Relaxed structures: Ba2PtCuSb2

Biaxial strain was applied to Ba2PtCuSb2 in the (0001) plane. Positive strain is tensile. The atoms and the rest of the lattice relaxed, so that the only stress is the imposed one.

Ba2PtCuSb2 (P-6m2), relaxed in r2SCAN (VASP):
{"group": "P-6m2", "cell": {"a": 4.57, "c": 9.836}, "sites": [["Ba", "2g", 0, 0, 0.2467], ["Cu", "1f", "2/3", "1/3", 0.5], ["Pt", "1c", "1/3", "2/3", 0], ["Sb", "1d", "1/3", "2/3", 0.5], ["Sb", "1e", "2/3", "1/3", 0]]}

Ba2PtCuSb2 (P-6m2), relaxed in PBEsol (GPAW):
{"group": "P-6m2", "cell": {"a": 4.529, "c": 9.683}, "sites": [["Ba", "2g", 0, 0, 0.2471], ["Cu", "1f", "2/3", "1/3", 0.5], ["Pt", "1c", "1/3", "2/3", 0], ["Sb", "1d", "1/3", "2/3", 0.5], ["Sb", "1e", "2/3", "1/3", 0]]}

Ba2PtCuSb2 (P-6m2), -3% biaxial strain in the (0001) plane, relaxed in r2SCAN (VASP):
{"group": "P-6m2", "cell": {"a": 4.433, "c": 10.033}, "sites": [["Ba", "2g", 0, 0, 0.2476], ["Cu", "1f", "2/3", "1/3", 0.5], ["Pt", "1c", "1/3", "2/3", 0], ["Sb", "1d", "1/3", "2/3", 0.5], ["Sb", "1e", "2/3", "1/3", 0]]}

Ba2PtCuSb2 (P-6m2), -3% biaxial strain in the (0001) plane, relaxed in PBEsol (GPAW):
{"group": "P-6m2", "cell": {"a": 4.393, "c": 9.9}, "sites": [["Ba", "2g", 0, 0, 0.2482], ["Cu", "1f", "2/3", "1/3", 0.5], ["Pt", "1c", "1/3", "2/3", 0], ["Sb", "1d", "1/3", "2/3", 0.5], ["Sb", "1e", "2/3", "1/3", 0]]}

Ba2PtCuSb2 (P-6m2), -1.5% biaxial strain in the (0001) plane, relaxed in r2SCAN (VASP):
{"group": "P-6m2", "cell": {"a": 4.501, "c": 9.935}, "sites": [["Ba", "2g", 0, 0, 0.2471], ["Cu", "1f", "2/3", "1/3", 0.5], ["Pt", "1c", "1/3", "2/3", 0], ["Sb", "1d", "1/3", "2/3", 0.5], ["Sb", "1e", "2/3", "1/3", 0]]}

Ba2PtCuSb2 (P-6m2), -1.5% biaxial strain in the (0001) plane, relaxed in PBEsol (GPAW):
{"group": "P-6m2", "cell": {"a": 4.461, "c": 9.79}, "sites": [["Ba", "2g", 0, 0, 0.2476], ["Cu", "1f", "2/3", "1/3", 0.5], ["Pt", "1c", "1/3", "2/3", 0], ["Sb", "1d", "1/3", "2/3", 0.5], ["Sb", "1e", "2/3", "1/3", 0]]}

Ba2PtCuSb2 (P-6m2), +1.5% biaxial strain in the (0001) plane, relaxed in r2SCAN (VASP):
{"group": "P-6m2", "cell": {"a": 4.638, "c": 9.737}, "sites": [["Ba", "2g", 0, 0, 0.2463], ["Cu", "1f", "2/3", "1/3", 0.5], ["Pt", "1c", "1/3", "2/3", 0], ["Sb", "1d", "1/3", "2/3", 0.5], ["Sb", "1e", "2/3", "1/3", 0]]}

Ba2PtCuSb2 (P-6m2), +1.5% biaxial strain in the (0001) plane, relaxed in PBEsol (GPAW):
{"group": "P-6m2", "cell": {"a": 4.597, "c": 9.575}, "sites": [["Ba", "2g", 0, 0, 0.2467], ["Cu", "1f", "2/3", "1/3", 0.5], ["Pt", "1c", "1/3", "2/3", 0], ["Sb", "1d", "1/3", "2/3", 0.5], ["Sb", "1e", "2/3", "1/3", 0]]}

Ba2PtCuSb2 (P-6m2), +3% biaxial strain in the (0001) plane, relaxed in r2SCAN (VASP):
{"group": "P-6m2", "cell": {"a": 4.707, "c": 9.636}, "sites": [["Ba", "2g", 0, 0, 0.2459], ["Cu", "1f", "2/3", "1/3", 0.5], ["Pt", "1c", "1/3", "2/3", 0], ["Sb", "1d", "1/3", "2/3", 0.5], ["Sb", "1e", "2/3", "1/3", 0]]}

Ba2PtCuSb2 (P-6m2), +3% biaxial strain in the (0001) plane, relaxed in PBEsol (GPAW):
{"group": "P-6m2", "cell": {"a": 4.664, "c": 9.464}, "sites": [["Ba", "2g", 0, 0, 0.2463], ["Cu", "1f", "2/3", "1/3", 0.5], ["Pt", "1c", "1/3", "2/3", 0], ["Sb", "1d", "1/3", "2/3", 0.5], ["Sb", "1e", "2/3", "1/3", 0]]}

Ba2PtCuSb2 (P-6m2), +3% biaxial strain in the (0001) plane, other dimensions held, relaxed in r2SCAN (VASP):
{"group": "P-6m2", "cell": {"a": 4.707, "c": 9.836}, "sites": [["Ba", "2g", 0, 0, 0.2453], ["Cu", "1f", "2/3", "1/3", 0.5], ["Pt", "1c", "1/3", "2/3", 0], ["Sb", "1d", "1/3", "2/3", 0.5], ["Sb", "1e", "2/3", "1/3", 0]]}

Ba2PtCuSb2 (P-6m2), +3% biaxial strain in the (0001) plane, other dimensions held, relaxed in PBEsol (GPAW):
{"group": "P-6m2", "cell": {"a": 4.664, "c": 9.684}, "sites": [["Ba", "2g", 0, 0, 0.2456], ["Cu", "1f", "2/3", "1/3", 0.5], ["Pt", "1c", "1/3", "2/3", 0], ["Sb", "1d", "1/3", "2/3", 0.5], ["Sb", "1e", "2/3", "1/3", 0]]}
